Relaxed structures: PdF2

In PdF2, one Pd atom in 8 was replaced by Al, In or Sb. All runs used one cell of 24 atoms, in which the atoms and the lattice relaxed.

PdF2 (Pa-3), relaxed in r2SCAN (VASP):
{"group": "Pa-3", "cell": {"a": 5.29}, "sites": [["F", "8c", 0.1587, 0.6587, 0.8413], ["Pd", "4a", 0, 0, 0]]}

Al substituting for Pd in PdF2 (Pa-3), 1 in 8, relaxed in r2SCAN (VASP):
{"group": "R-3", "cell": {"a": 7.361, "c": 18.644}, "sites": [["Al", "3a", 0, 0, 0], ["F", "6c", 0, 0, 0.1798], ["F", "6c", 0, 0, 0.3216], ["F", "18f", 0.0636, 0.836, 0.9439], ["F", "18f", 0.0656, 0.5915, 0.104], ["Pd", "3b", 0, 0, 0.5], ["Pd", "9d", 0, 0.5, 0.5], ["Pd", "9e", 0, 0.5, 0]]}

Al substituting for Pd in PdF2 (Pa-3), 1 in 8, relaxed in PBEsol (Quantum ESPRESSO):
{"group": "R-3", "cell": {"a": 7.336, "c": 18.576}, "sites": [["Al", "3a", 0, 0, 0], ["F", "6c", 0, 0, 0.1785], ["F", "6c", 0, 0, 0.3249], ["F", "18f", 0.0433, 0.8174, 0.9448], ["F", "18f", 0.0605, 0.6047, 0.1065], ["Pd", "3b", 0, 0, 0.5], ["Pd", "9d", 0, 0.5, 0.5], ["Pd", "9e", 0, 0.5, 0]]}

In substituting for Pd in PdF2 (Pa-3), 1 in 8, relaxed in r2SCAN (VASP):
{"group": "R-3", "cell": {"a": 7.436, "c": 19.156}, "sites": [["F", "6c", 0, 0, 0.1778], ["F", "6c", 0, 0, 0.32], ["F", "18f", 0.0745, 0.5912, 0.1015], ["F", "18f", 0.0747, 0.8175, 0.9364], ["In", "3a", 0, 0, 0], ["Pd", "3b", 0, 0, 0.5], ["Pd", "9d", 0, 0.5, 0.5], ["Pd", "9e", 0, 0.5, 0]]}

In substituting for Pd in PdF2 (Pa-3), 1 in 8, relaxed in PBEsol (Quantum ESPRESSO):
{"group": "R-3", "cell": {"a": 7.422, "c": 18.878}, "sites": [["F", "6c", 0, 0, 0.1713], ["F", "6c", 0, 0, 0.3272], ["F", "18f", 0.041, 0.7811, 0.9423], ["F", "18f", 0.0518, 0.7786, 0.4424], ["In", "3a", 0, 0, 0], ["Pd", "3b", 0, 0, 0.5], ["Pd", "9d", 0, 0.5, 0.5], ["Pd", "9e", 0, 0.5, 0]]}

Sb substituting for Pd in PdF2 (Pa-3), 1 in 8, relaxed in r2SCAN (VASP):
{"group": "R-3", "cell": {"a": 7.222, "c": 21.951}, "sites": [["F", "6c", 0, 0, 0.1529], ["F", "6c", 0, 0, 0.3384], ["F", "18f", 0.0242, 0.7492, 0.9507], ["F", "18f", 0.0354, 0.7533, 0.4545], ["Pd", "3b", 0, 0, 0.5], ["Pd", "9d", 0, 0.5, 0.5], ["Pd", "9e", 0, 0.5, 0], ["Sb", "3a", 0, 0, 0]]}

Sb substituting for Pd in PdF2 (Pa-3), 1 in 8, relaxed in PBEsol (Quantum ESPRESSO):
{"group": "R-3", "cell": {"a": 7.208, "c": 21.903}, "sites": [["F", "6c", 0, 0, 0.1557], ["F", "6c", 0, 0, 0.337], ["F", "18f", 0.0257, 0.7487, 0.9497], ["F", "18f", 0.0348, 0.756, 0.4548], ["Pd", "3b", 0, 0, 0.5], ["Pd", "9d", 0, 0.5, 0.5], ["Pd", "9e", 0, 0.5, 0], ["Sb", "3a", 0, 0, 0]]}
